Relaxed structures: LiAl

Biaxial strain was applied to LiAl in the (110) plane. Positive strain is tensile. The atoms and the rest of the lattice relaxed, so that the only stress is the imposed one.

LiAl (Fd-3m), relaxed in BLYP (VASP):
{"group": "Fd-3m", "origin": 2, "cell": {"a": 6.422}, "sites": [["Al", "8a", 0.125, 0.125, 0.125], ["Li", "8b", 0.125, 0.125, 0.625]]}

LiAl (Fd-3m), relaxed in SOGGA (VASP):
{"group": "Fd-3m", "origin": 2, "cell": {"a": 6.306}, "sites": [["Al", "8a", 0.125, 0.125, 0.125], ["Li", "8b", 0.125, 0.125, 0.625]]}

LiAl (Fd-3m), relaxed in r2SCAN+D3(BJ)-ATM (our DFT code):
{"group": "Fd-3m", "origin": 2, "cell": {"a": 6.302}, "sites": [["Al", "8b", 0.125, 0.125, 0.625], ["Li", "8a", 0.125, 0.125, 0.125]]}

LiAl (Fd-3m), relaxed in rev-vdW-DF2 (CP2K):
{"group": "Fd-3m", "origin": 2, "cell": {"a": 6.356}, "sites": [["Al", "8b", 0.125, 0.125, 0.625], ["Li", "8a", 0.125, 0.125, 0.125]]}

LiAl (Fd-3m), +0.75% biaxial strain in the (110) plane, relaxed in r2SCAN (our DFT code):
{"group": "Imma", "cell": {"a": 4.475, "b": 4.519, "c": 6.39}, "sites": [["Al", "4e", 0, 0.25, 0.8749], ["Li", "4e", 0, 0.25, 0.3748]]}

LiAl (Fd-3m), +0.75% biaxial strain in the (110) plane, relaxed in PBEsol (our DFT code):
{"group": "Imma", "cell": {"a": 4.455, "b": 4.502, "c": 6.367}, "sites": [["Al", "4e", 0, 0.25, 0.8751], ["Li", "4e", 0, 0.25, 0.3747]]}

LiAl (Fd-3m), +0.75% biaxial strain in the (110) plane, relaxed in BLYP (VASP):
{"group": "Imma", "cell": {"a": 4.527, "b": 4.575, "c": 6.47}, "sites": [["Al", "4e", 0, 0.25, 0.8749], ["Li", "4e", 0, 0.25, 0.3749]]}

LiAl (Fd-3m), +0.75% biaxial strain in the (110) plane, relaxed in r2SCAN+D3(BJ)-ATM (our DFT code):
{"group": "Imma", "cell": {"a": 4.447, "b": 4.49, "c": 6.349}, "sites": [["Al", "4e", 0, 0.25, 0.875], ["Li", "4e", 0, 0.25, 0.3747]]}

LiAl (Fd-3m), +0.75% biaxial strain in the (110) plane, relaxed in rev-vdW-DF2 (CP2K):
{"group": "Imma", "cell": {"a": 4.484, "b": 4.528, "c": 6.404}, "sites": [["Al", "4e", 0, 0.25, 0.875], ["Li", "4e", 0, 0.25, 0.3749]]}

LiAl (Fd-3m), +1.5% biaxial strain in the (110) plane, relaxed in r2SCAN (our DFT code):
{"group": "Imma", "cell": {"a": 4.468, "b": 4.552, "c": 6.438}, "sites": [["Al", "4e", 0, 0.25, 0.8748], ["Li", "4e", 0, 0.25, 0.3746]]}

LiAl (Fd-3m), +1.5% biaxial strain in the (110) plane, relaxed in PBEsol (our DFT code):
{"group": "Imma", "cell": {"a": 4.446, "b": 4.536, "c": 6.414}, "sites": [["Al", "4e", 0, 0.25, 0.875], ["Li", "4e", 0, 0.25, 0.3745]]}

LiAl (Fd-3m), +1.5% biaxial strain in the (110) plane, relaxed in BLYP (VASP):
{"group": "Imma", "cell": {"a": 4.518, "b": 4.609, "c": 6.518}, "sites": [["Al", "4e", 0, 0.25, 0.8746], ["Li", "4e", 0, 0.25, 0.375]]}

LiAl (Fd-3m), +1.5% biaxial strain in the (110) plane, relaxed in r2SCAN+D3(BJ)-ATM (our DFT code):
{"group": "Imma", "cell": {"a": 4.44, "b": 4.523, "c": 6.397}, "sites": [["Al", "4e", 0, 0.25, 0.8749], ["Li", "4e", 0, 0.25, 0.3745]]}

LiAl (Fd-3m), +1.5% biaxial strain in the (110) plane, relaxed in rev-vdW-DF2 (CP2K):
{"group": "Imma", "cell": {"a": 4.475, "b": 4.562, "c": 6.452}, "sites": [["Al", "4e", 0, 0.25, 0.8748], ["Li", "4e", 0, 0.25, 0.3748]]}

LiAl (Fd-3m), +2.25% biaxial strain in the (110) plane, relaxed in r2SCAN (our DFT code):
{"group": "Imma", "cell": {"a": 4.462, "b": 4.586, "c": 6.485}, "sites": [["Al", "4e", 0, 0.25, 0.8745], ["Li", "4e", 0, 0.25, 0.3746]]}

LiAl (Fd-3m), +2.25% biaxial strain in the (110) plane, relaxed in PBEsol (our DFT code):
{"group": "Imma", "cell": {"a": 4.44, "b": 4.569, "c": 6.462}, "sites": [["Al", "4e", 0, 0.25, 0.8748], ["Li", "4e", 0, 0.25, 0.3745]]}

LiAl (Fd-3m), +2.25% biaxial strain in the (110) plane, relaxed in BLYP (VASP):
{"group": "Imma", "cell": {"a": 4.51, "b": 4.643, "c": 6.566}, "sites": [["Al", "4e", 0, 0.25, 0.8742], ["Li", "4e", 0, 0.25, 0.3753]]}

LiAl (Fd-3m), +2.25% biaxial strain in the (110) plane, relaxed in SOGGA (VASP):
{"group": "Imma", "cell": {"a": 4.43, "b": 4.559, "c": 6.447}, "sites": [["Al", "4e", 0, 0.25, 0.8749], ["Li", "4e", 0, 0.25, 0.3743]]}

LiAl (Fd-3m), +2.25% biaxial strain in the (110) plane, relaxed in r2SCAN+D3(BJ)-ATM (our DFT code):
{"group": "Imma", "cell": {"a": 4.434, "b": 4.556, "c": 6.444}, "sites": [["Al", "4e", 0, 0.25, 0.8747], ["Li", "4e", 0, 0.25, 0.3744]]}

LiAl (Fd-3m), +2.25% biaxial strain in the (110) plane, relaxed in rev-vdW-DF2 (CP2K):
{"group": "Imma", "cell": {"a": 4.468, "b": 4.596, "c": 6.499}, "sites": [["Al", "4e", 0, 0.25, 0.8745], ["Li", "4e", 0, 0.25, 0.3748]]}

LiAl (Fd-3m), +2.25% biaxial strain in the (110) plane, other dimensions held, relaxed in r2SCAN (our DFT code):
{"group": "Imma", "cell": {"a": 4.485, "b": 4.586, "c": 6.485}, "sites": [["Al", "4e", 0, 0.25, 0.8746], ["Li", "4e", 0, 0.25, 0.3747]]}

LiAl (Fd-3m), +2.25% biaxial strain in the (110) plane, other dimensions held, relaxed in PBEsol (our DFT code):
{"group": "Imma", "cell": {"a": 4.469, "b": 4.569, "c": 6.462}, "sites": [["Al", "4e", 0, 0.25, 0.8749], ["Li", "4e", 0, 0.25, 0.3746]]}

LiAl (Fd-3m), +2.25% biaxial strain in the (110) plane, other dimensions held, relaxed in BLYP (VASP):
{"group": "Imma", "cell": {"a": 4.541, "b": 4.643, "c": 6.566}, "sites": [["Al", "4e", 0, 0.25, 0.8745], ["Li", "4e", 0, 0.25, 0.3751]]}

LiAl (Fd-3m), +2.25% biaxial strain in the (110) plane, other dimensions held, relaxed in r2SCAN+D3(BJ)-ATM (our DFT code):
{"group": "Imma", "cell": {"a": 4.456, "b": 4.556, "c": 6.444}, "sites": [["Al", "4e", 0, 0.25, 0.8747], ["Li", "4e", 0, 0.25, 0.3745]]}

LiAl (Fd-3m), +2.25% biaxial strain in the (110) plane, other dimensions held, relaxed in rev-vdW-DF2 (CP2K):
{"group": "Imma", "cell": {"a": 4.495, "b": 4.596, "c": 6.499}, "sites": [["Al", "4e", 0, 0.25, 0.8746], ["Li", "4e", 0, 0.25, 0.3749]]}
